Relaxed structures: GeC

One point defect at a time was put into GeC: Ge vacancy (site 1 of 2); O interstitial. The perfect cell has 32 atoms. Its lattice was held, and the atoms relaxed.

GeC (P2/m), relaxed in r2SCAN+D3(BJ):
{"group": "P2/m", "cell": {"a": 5.784, "b": 3.292, "c": 6.795, "beta": 113.16}, "sites": [["C", "2m", 0.2597, 0, 0.2324], ["C", "2m", 0.493, 0, 0.2328], ["Ge", "2n", 0.1193, 0.5, 0.2991], ["Ge", "2n", 0.305, 0.5, 0.7005]]}

A neutral Ge vacancy (site 1 of 2) in GeC (P2/m), 32-atom cell, relaxed in r2SCAN+D3(BJ):
31
Lattice="2.7194 0 -6.4282 -5.7729 -6.5837 0.3577 -5.7729 6.5837 0.3577" pbc="T T T"
Ge -2.817 4.938 -5.117
C 1.968 -0.03 -4.946
C 0.623 -0.019 -4.782
C -3.805 3.321 -4.588
C -3.843 -3.294 -4.542
C -3.843 0.002 -4.542
C -5.186 -3.279 -4.437
C -5.186 -0.013 -4.437
C -5.15 3.311 -4.424
Ge -0.349 -1.646 -4.341
Ge -0.355 1.632 -4.326
Ge -2.812 -4.949 -4.212
Ge -2.816 -1.646 -4.219
Ge -2.812 1.657 -4.212
Ge -6.228 -1.646 -4.017
Ge -6.128 1.66 -3.968
Ge -2.69 -1.646 -1.74
Ge -2.645 1.607 -1.723
Ge -6.003 -4.896 -1.507
Ge -6.003 1.604 -1.507
Ge -8.418 1.685 -1.365
Ge -6.328 -1.646 -1.322
Ge -5.974 4.938 -1.263
C -3.668 -3.262 -1.228
C -4.994 -3.243 -1.183
C -4.994 -0.049 -1.183
C -3.668 -0.03 -1.228
C -3.646 3.084 -1.087
C -4.911 3.225 -1.118
C -10.684 0.067 -0.76
C -9.419 0.208 -0.729

A neutral Ge vacancy (site 1 of 2) in GeC (P2/m), 32-atom cell, relaxed in rVV10:
31
Lattice="2.8106 0 -6.5435 -5.8839 -6.6885 0.3991 -5.8839 6.6885 0.3991" pbc="T T T"
Ge -2.854 5.016 -5.182
C 2.006 -0.031 -5.042
C 0.66 -0.017 -4.869
C -3.92 -3.347 -4.596
C -3.92 0.003 -4.596
C -3.878 3.375 -4.643
C -5.265 -3.329 -4.478
C -5.265 -0.015 -4.478
C -5.224 3.361 -4.47
Ge -0.337 -1.672 -4.425
Ge -0.341 1.659 -4.395
Ge -2.855 -5.028 -4.28
Ge -2.867 -1.672 -4.277
Ge -2.855 1.683 -4.28
Ge -6.322 -1.672 -4.002
Ge -6.225 1.685 -3.996
Ge -2.722 -1.672 -1.747
Ge -2.676 1.632 -1.738
Ge -6.092 -4.968 -1.482
Ge -6.092 1.624 -1.482
Ge -8.559 1.712 -1.339
Ge -6.05 5.016 -1.263
C -3.727 -3.313 -1.222
Ge -6.437 -1.672 -1.239
C -3.727 -0.031 -1.222
C -5.054 -3.294 -1.144
C -5.054 -0.051 -1.144
C -3.69 3.134 -1.085
C -4.962 3.265 -1.102
C -10.846 0.079 -0.703
C -9.574 0.21 -0.686

A neutral O interstitial in GeC (P2/m), 32-atom cell, relaxed in r2SCAN+D3(BJ):
33
Lattice="2.7194 0 -6.4282 -5.7729 -6.5837 0.3577 -5.7729 6.5837 0.3577" pbc="T T T"
C 1.843 -0.011 -4.882
C 0.502 -0.033 -4.814
O -7.395 1.646 -4.729
C -3.687 -0.031 -4.566
C -3.687 3.323 -4.566
C -5.271 -3.259 -4.457
C -3.93 -3.281 -4.524
C -5.026 -0.01 -4.464
C -5.026 3.302 -4.464
Ge -0.359 -1.723 -4.368
Ge -0.385 1.646 -4.299
Ge -2.778 -1.719 -4.221
Ge -2.739 1.646 -4.168
Ge -2.778 5.01 -4.221
Ge -3.058 -4.938 -4.084
Ge -6.132 -1.569 -4.01
Ge -5.841 1.646 -3.924
Ge -2.637 -1.641 -1.72
Ge -2.632 1.646 -1.663
Ge -5.96 -1.643 -1.512
Ge -5.96 4.935 -1.512
Ge -5.948 -4.938 -1.441
Ge -8.41 -1.651 -1.362
Ge -5.967 1.646 -1.441
Ge -8.404 1.646 -1.277
C -3.597 -3.278 -1.228
C -3.602 0.001 -1.215
C -3.602 3.291 -1.215
C -4.941 -3.282 -1.149
C -4.947 -0.003 -1.128
C -4.947 3.295 -1.128
C -9.37 -0.014 -0.87
C -10.714 -0.01 -0.791

A neutral O interstitial in GeC (P2/m), 32-atom cell, relaxed in rVV10:
33
Lattice="2.8106 0 -6.5435 -5.8839 -6.6885 0.3991 -5.8839 6.6885 0.3991" pbc="T T T"
C 1.882 -0.008 -4.973
C 0.536 -0.033 -4.899
O -7.531 1.672 -4.77
C -4.002 -3.337 -4.574
C -3.764 -0.031 -4.618
C -3.764 3.375 -4.618
C -5.348 -3.311 -4.499
C -5.107 -0.006 -4.504
C -5.107 3.351 -4.504
Ge -0.349 -1.747 -4.445
Ge -0.375 1.672 -4.366
Ge -2.824 -1.744 -4.283
Ge -2.824 5.088 -4.283
Ge -2.783 1.672 -4.222
Ge -3.102 -5.016 -4.126
Ge -6.233 -1.597 -4.046
Ge -5.944 1.672 -3.945
Ge -2.665 -1.667 -1.728
Ge -2.66 1.672 -1.665
Ge -6.043 -1.67 -1.493
Ge -6.043 5.014 -1.493
Ge -6.026 -5.016 -1.415
Ge -6.05 1.672 -1.405
Ge -8.549 -1.678 -1.329
C -3.646 -3.329 -1.217
C -3.652 0.001 -1.205
Ge -8.542 1.672 -1.227
C -3.652 3.343 -1.205
C -4.993 -3.334 -1.131
C -5.001 -0.005 -1.108
C -5.001 3.349 -1.108
C -9.529 -0.015 -0.818
C -10.877 -0.01 -0.732
